Computed properties of Cs2SiCl5Br (I4mm)

Cs2SiCl5Br was derived from Cs2GeCl5Br (I4mm) by replacing Ge by Si.

Structure relaxed by r2SCAN in the program VASP. Relaxed separately: the hybrid HSE06 (VASP) and PBEsol (GPAW).

Computing times, on virtual CPUs of a shared Intel Xeon server
Method | k-points | One run
r2SCAN (VASP) | 5×5×5 | not given
PBEsol (GPAW) | 5×5×5 | 2.7 min on 2 CPUs
r2SCAN+D3(BJ) (GPAW) | 5×5×5 | 7.3 min on 2 CPUs
mBEEF (VASP) | 5×5×5 | not given
DD-RSH-CAM (VASP) | 3×3×3 | not given
HSE06 (VASP) | 2×2×2 | not given
One run is the wall time to compute the 9-atom cell from scratch, at fixed geometry with those k-points, plus any analysis of its bands, orbitals and charges, which differs between methods. One run of DD-RSH-CAM (VASP) leaves out the run for its permittivity. Semilocal runs correct the energies, forces and stresses of HSE06 (VASP) for a coarse k-mesh, and a single run's time leaves them out.

The formation energy's elemental references include the Br2 molecule. The HSE06 k-mesh is coarse, which can put its gap about 0.05 eV off.

The crystal is tetragonal (I4mm). Its primitive cell in fractional coordinates:
a, b, c = 7.306, 7.306, 7.306 Å; α, β, γ = 119.39°, 119.39°, 91.07°
Cl 0.9696 0.9696 0
Cl 0.9642 0.5369 0
Cl 0.9642 0.9642 0.4272
Cl 0.5369 0.9642 0
Cl 0.5369 0.5369 0.5728
Si 0.7529 0.7529 0
Br 0.5133 0.5133 0
Cs 0.5 0 0.5
Cs 0 0.5 0.5

Si has 1 Br at 2.45 and 5 Cl at 2.22 to 2.23 Å.

Band gap (eV): r2SCAN gives 3.34, HSE06 gives 4.33, PBEsol gives 2.77
Formation energy (eV/atom): r2SCAN gives −1.742, HSE06 gives −1.600, PBEsol gives −1.615
Volume per atom (Å³): r2SCAN gives 30.92, HSE06 gives 32.30, PBEsol gives 29.69
Bulk modulus (GPa): r2SCAN gives 12, PBEsol gives 12
Harmonic-mean electron mass (m_e): r2SCAN gives 0.638, HSE06 gives 0.630, PBEsol gives 0.601
Harmonic-mean hole mass (m_e): r2SCAN gives 1.64, HSE06 gives 1.81, PBEsol gives 1.43

In r2SCAN the gap is direct; the valence edge is mainly Br p and Cl p; the conduction edge is mainly Si s and Cl p. The hybrid DD-RSH-CAM in the program VASP disagrees on the band gap, giving 5.94 eV.

At 0 K, PBEsol finds no imaginary vibration at the zone centre.